Orthorhombic SrFe2OS2 from first principles

This crystal was modelled from BaFe2OS2 (Pmmn) by replacing Ba by Sr.

Method
The geometry is from PBEsol (Quantum ESPRESSO, 40 Ry cutoff) under symmetry constraints. Values from the machine-learned potential SevenNet-0 follow a separate relaxation.

Computing times, on virtual CPUs of a shared server
Method | k-points | One run
PBEsol (Quantum ESPRESSO) | 8×3×5 | 3.7 min on 8 CPUs
SCAN (VASP) | 8×3×5 | not given
SevenNet-0 | n/a | under 1 s on 1 CPU
One run is the wall time to compute the 12-atom cell from scratch, at fixed geometry with those k-points, plus any analysis of its bands, orbitals and charges, which differs between methods.

The formation energy's elemental references include the S8 molecule. The spins were started parallel, and another order may lie lower.

Structure
The crystal is orthorhombic (Pmmn). Its primitive cell in JSON:
{"lattice_angstrom": [[3.7587, 0.0, 0.0], [0.0, 9.2037, 0.0], [0.0, 0.0, 6.2784]], "species": ["O", "O", "S", "S", "S", "S", "Fe", "Fe", "Fe", "Fe", "Sr", "Sr"], "fractional": [[0.5, 0.5, 0.2471], [0.0, 0.0, 0.7529], [0.5, 0.6992, 0.7484], [0.5, 0.3008, 0.7484], [0.0, 0.1992, 0.2516], [0.0, 0.8008, 0.2516], [0.5, 0.3155, 0.1155], [0.0, 0.8155, 0.8845], [0.5, 0.6845, 0.1155], [0.0, 0.1845, 0.8845], [0.5, 0.0, 0.5054], [0.0, 0.5, 0.4946]]}

Properties
Formation energy (eV/atom): PBEsol gives −1.203
Spin moment per atom (μB): PBEsol gives 1.27
Volume per atom (Å³): PBEsol gives 18.10, SevenNet-0 gives 20.86

It has no band gap in PBEsol.

Experiment
The measured lattice constant a is 3.8695 Å at 10 K (Guo et al., 2017), while PBEsol gives 3.759 Å. The measured lattice constant c is 6.307 Å at 10 K (Guo et al., 2017), while PBEsol gives 6.278 Å. The measured lattice constant b is 9.379 Å at 10 K (Guo et al., 2017), while PBEsol gives 9.204 Å. The measured volume per atom is 19.07 Å³ at 10 K (Guo et al., 2017), while PBEsol gives 18.10 Å³.

Stability
At 0 K, SevenNet-0 finds it unstable, with imaginary vibration at the zone centre (down to 26i cm⁻¹).